Orthorhombic HoNiSn3Sb from first principles

The starting structure is that of LuNiSn4 (Cmmm), with Lu replaced by Ho, and the Sn on one of its sites replaced by Sb.

Method
VASP relaxed the atoms and the lattice in PBE, with PBE PAW potentials (Ni_pv, Sn_d, Sb, Ho_3), a 520 eV cutoff, Gaussian smearing of 0.1 eV and 6×6×6 k-points along the computed cell's own vectors. The spins are collinear and spin–orbit coupling is left out, so no moment has an orbital part. An atom's moment is the part within a sphere round it, so the atoms' moments needn't add up to the cell's.

Computing times, on virtual CPUs of a shared server
Method | k-points | Work | Runs | Total CPU time
PBE (VASP) | 6×6×6 | 1 cell of 12 atoms, relaxed | 7 | 10 h
A total includes any relaxation, mostly from another method's geometry, and further runs for band edges, spin states, other properties or references, whose cells and meshes can differ.

A machine-learned potential finds that the relaxed structure, once disturbed, distorts and gains about 59 meV per atom or more. The 4f electrons of Ho are frozen in the core, as in Ho³⁺, so no computed moment includes theirs. By Hund's rules the free ion has 10 μB, from spin and orbit together, and a crystal's field can lower that. The PBE formation energy is against the pure elements, each relaxed by the same method, and has no fitted corrections. In a test on known compounds, such values lay typically 0.05 eV per atom from measured enthalpies, and over 0.18 in one case of ten. It doesn't show whether the crystal is stable against other compounds.

Results
Property | Method and value
Net spin moment of the 12-atom cell, without the 4f electrons of Ho | PBE gives 0.00 μB
Formation energy | PBE gives −0.345 eV/atom
Volume | PBE gives 23.70 Å³ per atom

In PBE the state given has no atom with a moment of 0.1 μB or more, and no gap or one of under 0.1 eV. Its spins started with sizes of 1.5 μB on Ni. The crystal was first relaxed from a start with parallel spins, and two other patterns of signs were then tried at that geometry. Both ended with much the same moments as the first. An order that wasn't tried may lie lower. The relaxation kept the symmetry of the atoms and their starting spins. Any distortions of under 0.02 Å were then averaged out.

Structure
The crystal is orthorhombic, Cmmm (No. 65), with a = 4.515 Å, b = 28.858 Å, c = 4.365 Å. These and the sites are of the conventional cell, and the computed one has 12 atoms.

Element | Site | Position | Spin moment in PBE, without the 4f electrons of Ho (μB)
Ni | 4j | 0, 0.0523, 1/2 | 0.00
Sn | 2c | 0, 1/2, 1/2 | 0.00
Sn | 2a | 0, 0, 0 | 0.00
Sn | 4j | 0, 0.3918, 1/2 | 0.00
Sn | 4i | 0, 0.1091, 0 | 0.00
Sb | 4j | 0, 0.2087, 1/2 | 0.00
Ho | 4i | 0, 0.3057, 0 | 0.00